Crystal record: RuCoCuAl (P4mm)

RuCoCuAl was built from RuNiCuAl (P4mm; itself made from RuAl by substitution) by replacing Ni by Co.

Method
PBEsol: plane-wave DFT (VASP), gave the structure
SevenNet-l3i5: machine-learned potential, relaxed for itself
r2SCAN: meta-GGA DFT (VASP), at the PBEsol geometry

Computing times, on virtual CPUs of a shared server
Method | k-points | One run
PBEsol (VASP) | 12×12×7 | 2.7 min on 1 CPU
r2SCAN (VASP) | 12×12×7 | 9.5 min on 2 CPUs
SevenNet-l3i5 | n/a | under 1 s on 1 CPU
One run is the wall time to compute the 4-atom cell from scratch, at fixed geometry with those k-points, plus any analysis of its bands, orbitals and charges, which differs between methods.

A machine-learned potential finds that this structure, once disturbed, distorts and gains at least 15 meV per atom. The density of states is a broadened average over interpolated bands, and can be 20% or more from the value at the Fermi level itself. The Fermi velocity is from interpolated bands, which at times puts it 10 to 20% too low. Bulk RuCoCuAl was computed with parallel spins. At its relaxed geometry under PBEsol, the lower of two antiparallel starts ends within 15 meV per magnetic atom, so the true order is left open.

Structure
data_RuCoCuAl
_symmetry_space_group_name_H-M 'P4mm'
_symmetry_Int_Tables_number 99
_cell_length_a 2.914
_cell_length_b 2.914
_cell_length_c 5.68
_cell_angle_alpha 90
_cell_angle_beta 90
_cell_angle_gamma 90
loop_
_atom_site_label
_atom_site_fract_x
_atom_site_fract_y
_atom_site_fract_z
Al1 0 0 0.9858
Co1 0.5 0.5 0.747
Cu1 0 0 0.5153
Ru1 0.5 0.5 0.2519

Properties
Property | PBEsol | SevenNet-l3i5 | r2SCAN
Formation energy (eV/atom) | −0.076 | −0.157 | n/a
Spin moment per atom (μB) | 0.40 | n/a | 0.54
Volume per atom (Å³) | 12.06 | 12.68 | n/a
Bulk modulus (GPa) | n/a | 186 | n/a
Density of states at E_F (states/eV per atom) | 1.17 | n/a | 0.72
Mean Fermi velocity (10⁵ m/s) | 2.6 | n/a | 3.3

It has no band gap in PBEsol, and the states at the Fermi level are mainly Co d and Ru d.

Stability
At 0 K, SevenNet-l3i5 finds it unstable, with imaginary vibration in a supercell of 16 atoms (down to 101i cm⁻¹).